Relaxed structures: Ti3Ir2NiZnAl2

In Ti3Ir2NiZnAl2, every Ti atom was replaced by Zr, Nb or Ta. Each began in the structure of Ti3Ir2NiZnAl2, and the atoms and the lattice relaxed within its symmetry.

Ti3Ir2NiZnAl2 (Amm2), relaxed in PBEsol (our DFT code):
{"group": "Amm2", "cell": {"a": 2.952, "b": 12.258, "c": 7.14}, "sites": [["Al", "4e", 0.5, 0.1319, 0.7399], ["Ir", "4e", 0.5, 0.1703, 0.101], ["Ni", "2a", 0, 0, 0.604], ["Ti", "2a", 0, 0, 0.0017], ["Ti", "4d", 0, 0.1896, 0.408], ["Zn", "2b", 0.5, 0, 0.3311]]}

Ti3Ir2NiZnAl2 (Amm2), relaxed in LDA (GPAW):
{"group": "Amm2", "cell": {"a": 2.927, "b": 12.148, "c": 7.075}, "sites": [["Al", "4e", 0.5, 0.1313, 0.7397], ["Ir", "4e", 0.5, 0.1704, 0.1015], ["Ni", "2a", 0, 0, 0.603], ["Ti", "2a", 0, 0, 0.002], ["Ti", "4d", 0, 0.1891, 0.408], ["Zn", "2b", 0.5, 0, 0.3314]]}

Ti3Ir2NiZnAl2 (Amm2), relaxed in MS-B86bl (VASP):
{"group": "Amm2", "cell": {"a": 2.977, "b": 12.31, "c": 7.179}, "sites": [["Al", "4e", 0.5, 0.1314, 0.7401], ["Ir", "4e", 0.5, 0.1705, 0.1007], ["Ni", "2a", 0, 0, 0.6033], ["Ti", "2a", 0, 0, 0.0043], ["Ti", "4d", 0, 0.1902, 0.4074], ["Zn", "2b", 0.5, 0, 0.3306]]}

Ti3Ir2NiZnAl2 (Amm2), relaxed in r2SCAN+SOC (our DFT code):
{"group": "Amm2", "cell": {"a": 2.974, "b": 12.298, "c": 7.161}, "sites": [["Al", "4e", 0.5, 0.1313, 0.7391], ["Ir", "4e", 0.5, 0.1702, 0.1007], ["Ni", "2a", 0, 0, 0.6049], ["Ti", "2a", 0, 0, 0.0023], ["Ti", "4d", 0, 0.1906, 0.4075], ["Zn", "2b", 0.5, 0, 0.3329]]}

Ti3Ir2NiZnAl2 (Amm2), relaxed in HSE06 (our DFT code):
{"group": "Amm2", "cell": {"a": 2.962, "b": 12.31, "c": 7.165}, "sites": [["Al", "4e", 0.5, 0.1312, 0.7378], ["Ir", "4e", 0.5, 0.1698, 0.1002], ["Ni", "2a", 0, 0, 0.6078], ["Ti", "2a", 0, 0, 0.0031], ["Ti", "4d", 0, 0.1933, 0.4068], ["Zn", "2b", 0.5, 0, 0.3343]]}

Ti3Ir2NiZnAl2 (Amm2), relaxed in HSE12s (our DFT code):
{"group": "Amm2", "cell": {"a": 2.964, "b": 12.294, "c": 7.145}, "sites": [["Al", "4e", 0.5, 0.1305, 0.7363], ["Ir", "4e", 0.5, 0.1694, 0.1003], ["Ni", "2a", 0, 0, 0.6094], ["Ti", "2a", 0, 0, 0.0045], ["Ti", "4d", 0, 0.1951, 0.4053], ["Zn", "2b", 0.5, 0, 0.337]]}

Ti3Ir2NiZnAl2 (Amm2), relaxed in vdW-DF-cx (SIESTA):
{"group": "Amm2", "cell": {"a": 2.958, "b": 12.299, "c": 7.153}, "sites": [["Al", "4e", 0.5, 0.1318, 0.7398], ["Ir", "4e", 0.5, 0.1703, 0.1012], ["Ni", "2a", 0, 0, 0.6034], ["Ti", "2a", 0, 0, 0.0031], ["Ti", "4d", 0, 0.1893, 0.4074], ["Zn", "2b", 0.5, 0, 0.3316]]}

Zr3Ir2NiZnAl2 (Amm2), relaxed in PBEsol (our DFT code):
{"group": "Amm2", "cell": {"a": 3.403, "b": 12.197, "c": 7.11}, "sites": [["Al", "4e", 0.5, 0.1234, 0.73], ["Ir", "4e", 0.5, 0.1697, 0.1004], ["Ni", "2a", 0, 0, 0.6082], ["Zn", "2b", 0.5, 0, 0.351], ["Zr", "2a", 0, 0, 0.0137], ["Zr", "4d", 0, 0.1982, 0.4006]]}

Zr3Ir2NiZnAl2 (Amm2), relaxed in r2SCAN+SOC (our DFT code):
{"group": "Amm2", "cell": {"a": 3.448, "b": 12.22, "c": 7.13}, "sites": [["Al", "4e", 0.5, 0.1224, 0.7288], ["Ir", "4e", 0.5, 0.1697, 0.0999], ["Ni", "2a", 0, 0, 0.6092], ["Zn", "2b", 0.5, 0, 0.3537], ["Zr", "2a", 0, 0, 0.0148], ["Zr", "4d", 0, 0.1994, 0.3998]]}

Zr3Ir2NiZnAl2 (Amm2), relaxed in HSE06 (our DFT code):
{"group": "Amm2", "cell": {"a": 3.392, "b": 12.316, "c": 7.175}, "sites": [["Al", "4e", 0.5, 0.1232, 0.729], ["Ir", "4e", 0.5, 0.1698, 0.0997], ["Ni", "2a", 0, 0, 0.6113], ["Zn", "2b", 0.5, 0, 0.3524], ["Zr", "2a", 0, 0, 0.0159], ["Zr", "4d", 0, 0.2008, 0.3988]]}

Zr3Ir2NiZnAl2 (Amm2), relaxed in HSE12s (our DFT code):
{"group": "Amm2", "cell": {"a": 3.39, "b": 12.305, "c": 7.17}, "sites": [["Al", "4e", 0.5, 0.1227, 0.7284], ["Ir", "4e", 0.5, 0.1697, 0.0997], ["Ni", "2a", 0, 0, 0.6122], ["Zn", "2b", 0.5, 0, 0.3537], ["Zr", "2a", 0, 0, 0.0164], ["Zr", "4d", 0, 0.2019, 0.3982]]}

Nb3Ir2NiZnAl2 (Amm2), relaxed in PBEsol (our DFT code):
{"group": "Amm2", "cell": {"a": 2.904, "b": 12.603, "c": 7.32}, "sites": [["Al", "4e", 0.5, 0.1345, 0.7434], ["Ir", "4e", 0.5, 0.171, 0.1028], ["Nb", "2a", 0, 0, 0.9879], ["Nb", "4d", 0, 0.183, 0.4142], ["Ni", "2a", 0, 0, 0.603], ["Zn", "2b", 0.5, 0, 0.3231]]}

Nb3Ir2NiZnAl2 (Amm2), relaxed in r2SCAN+SOC (our DFT code):
{"group": "Amm2", "cell": {"a": 2.923, "b": 12.659, "c": 7.348}, "sites": [["Al", "4e", 0.5, 0.134, 0.7426], ["Ir", "4e", 0.5, 0.1708, 0.1027], ["Nb", "2a", 0, 0, 0.9878], ["Nb", "4d", 0, 0.1834, 0.4138], ["Ni", "2a", 0, 0, 0.6038], ["Zn", "2b", 0.5, 0, 0.3249]]}

Nb3Ir2NiZnAl2 (Amm2), relaxed in HSE06 (our DFT code):
{"group": "Amm2", "cell": {"a": 2.911, "b": 12.643, "c": 7.336}, "sites": [["Al", "4e", 0.5, 0.1334, 0.7416], ["Ir", "4e", 0.5, 0.1707, 0.1024], ["Nb", "2a", 0, 0, 0.9887], ["Nb", "4d", 0, 0.1846, 0.4131], ["Ni", "2a", 0, 0, 0.6056], ["Zn", "2b", 0.5, 0, 0.3261]]}

Nb3Ir2NiZnAl2 (Amm2), relaxed in HSE12s (our DFT code):
{"group": "Amm2", "cell": {"a": 2.906, "b": 12.63, "c": 7.33}, "sites": [["Al", "4e", 0.5, 0.1327, 0.7405], ["Ir", "4e", 0.5, 0.1704, 0.1025], ["Nb", "2a", 0, 0, 0.9896], ["Nb", "4d", 0, 0.1859, 0.4123], ["Ni", "2a", 0, 0, 0.6065], ["Zn", "2b", 0.5, 0, 0.3282]]}

Ta3Ir2NiZnAl2 (Amm2), relaxed in PBEsol (our DFT code):
{"group": "Amm2", "cell": {"a": 2.906, "b": 12.599, "c": 7.304}, "sites": [["Al", "4e", 0.5, 0.1343, 0.7428], ["Ir", "4e", 0.5, 0.1709, 0.1025], ["Ni", "2a", 0, 0, 0.6041], ["Ta", "2a", 0, 0, 0.987], ["Ta", "4d", 0, 0.1823, 0.4144], ["Zn", "2b", 0.5, 0, 0.3242]]}

Ta3Ir2NiZnAl2 (Amm2), relaxed in LDA (GPAW):
{"group": "Amm2", "cell": {"a": 2.885, "b": 12.493, "c": 7.248}, "sites": [["Al", "4e", 0.5, 0.1334, 0.7426], ["Ir", "4e", 0.5, 0.1711, 0.1027], ["Ni", "2a", 0, 0, 0.6028], ["Ta", "2a", 0, 0, 0.988], ["Ta", "4d", 0, 0.1821, 0.4144], ["Zn", "2b", 0.5, 0, 0.3245]]}

Ta3Ir2NiZnAl2 (Amm2), relaxed in r2SCAN+SOC (our DFT code):
{"group": "Amm2", "cell": {"a": 2.927, "b": 12.627, "c": 7.313}, "sites": [["Al", "4e", 0.5, 0.1336, 0.7419], ["Ir", "4e", 0.5, 0.1707, 0.1023], ["Ni", "2a", 0, 0, 0.605], ["Ta", "2a", 0, 0, 0.9872], ["Ta", "4d", 0, 0.1827, 0.414], ["Zn", "2b", 0.5, 0, 0.3263]]}

Ta3Ir2NiZnAl2 (Amm2), relaxed in HSE06 (our DFT code):
{"group": "Amm2", "cell": {"a": 2.918, "b": 12.645, "c": 7.32}, "sites": [["Al", "4e", 0.5, 0.1332, 0.741], ["Ir", "4e", 0.5, 0.1706, 0.1022], ["Ni", "2a", 0, 0, 0.6068], ["Ta", "2a", 0, 0, 0.9874], ["Ta", "4d", 0, 0.1838, 0.4134], ["Zn", "2b", 0.5, 0, 0.3274]]}

Ta3Ir2NiZnAl2 (Amm2), relaxed in HSE12s (our DFT code):
{"group": "Amm2", "cell": {"a": 2.914, "b": 12.631, "c": 7.313}, "sites": [["Al", "4e", 0.5, 0.1325, 0.74], ["Ir", "4e", 0.5, 0.1704, 0.1023], ["Ni", "2a", 0, 0, 0.6075], ["Ta", "2a", 0, 0, 0.9881], ["Ta", "4d", 0, 0.185, 0.4127], ["Zn", "2b", 0.5, 0, 0.3293]]}

Ta3Ir2NiZnAl2 (Amm2), relaxed in vdW-DF-cx (SIESTA):
{"group": "Amm2", "cell": {"a": 2.909, "b": 12.642, "c": 7.317}, "sites": [["Al", "4e", 0.5, 0.1346, 0.743], ["Ir", "4e", 0.5, 0.1711, 0.1022], ["Ni", "2a", 0, 0, 0.6034], ["Ta", "2a", 0, 0, 0.9881], ["Ta", "4d", 0, 0.1815, 0.4142], ["Zn", "2b", 0.5, 0, 0.3245]]}

Zr3Ir2NiZnAl2 (Amm2), held on the lattice of Ti3Ir2NiZnAl2, relaxed in r2SCAN (our DFT code):
{"group": "Amm2", "cell": {"a": 2.977, "b": 12.296, "c": 7.163}, "sites": [["Al", "4e", 0.5, 0.1307, 0.7383], ["Ir", "4e", 0.5, 0.1709, 0.0998], ["Ni", "2a", 0, 0, 0.6076], ["Zn", "2b", 0.5, 0, 0.3361], ["Zr", "2a", 0, 0, 0.998], ["Zr", "4d", 0, 0.1882, 0.4084]]}

Zr3Ir2NiZnAl2 (Amm2), held on the lattice of Ti3Ir2NiZnAl2, relaxed in PBEsol (our DFT code):
{"group": "Amm2", "cell": {"a": 2.952, "b": 12.258, "c": 7.14}, "sites": [["Al", "4e", 0.5, 0.1319, 0.7394], ["Ir", "4e", 0.5, 0.1709, 0.1003], ["Ni", "2a", 0, 0, 0.6073], ["Zn", "2b", 0.5, 0, 0.3337], ["Zr", "2a", 0, 0, 0.9959], ["Zr", "4d", 0, 0.1871, 0.4092]]}

Zr3Ir2NiZnAl2 (Amm2), held on the lattice of Ti3Ir2NiZnAl2, relaxed in r2SCAN+SOC (our DFT code):
{"group": "Amm2", "cell": {"a": 2.974, "b": 12.298, "c": 7.161}, "sites": [["Al", "4e", 0.5, 0.131, 0.7385], ["Ir", "4e", 0.5, 0.1708, 0.0998], ["Ni", "2a", 0, 0, 0.6076], ["Zn", "2b", 0.5, 0, 0.3357], ["Zr", "2a", 0, 0, 0.9977], ["Zr", "4d", 0, 0.188, 0.4085]]}

Zr3Ir2NiZnAl2 (Amm2), held on the lattice of Ti3Ir2NiZnAl2, relaxed in HSE06 (our DFT code):
{"group": "Amm2", "cell": {"a": 2.963, "b": 12.309, "c": 7.164}, "sites": [["Al", "4e", 0.5, 0.1305, 0.7377], ["Ir", "4e", 0.5, 0.1708, 0.0995], ["Ni", "2a", 0, 0, 0.6091], ["Zn", "2b", 0.5, 0, 0.3361], ["Zr", "2a", 0, 0, 0.9985], ["Zr", "4d", 0, 0.1894, 0.4083]]}

Zr3Ir2NiZnAl2 (Amm2), held on the lattice of Ti3Ir2NiZnAl2, relaxed in HSE12s (our DFT code):
{"group": "Amm2", "cell": {"a": 2.963, "b": 12.295, "c": 7.147}, "sites": [["Al", "4e", 0.5, 0.1296, 0.7367], ["Ir", "4e", 0.5, 0.1706, 0.0996], ["Ni", "2a", 0, 0, 0.6095], ["Zn", "2b", 0.5, 0, 0.338], ["Zr", "2a", 0, 0, 0.9995], ["Zr", "4d", 0, 0.1905, 0.4076]]}
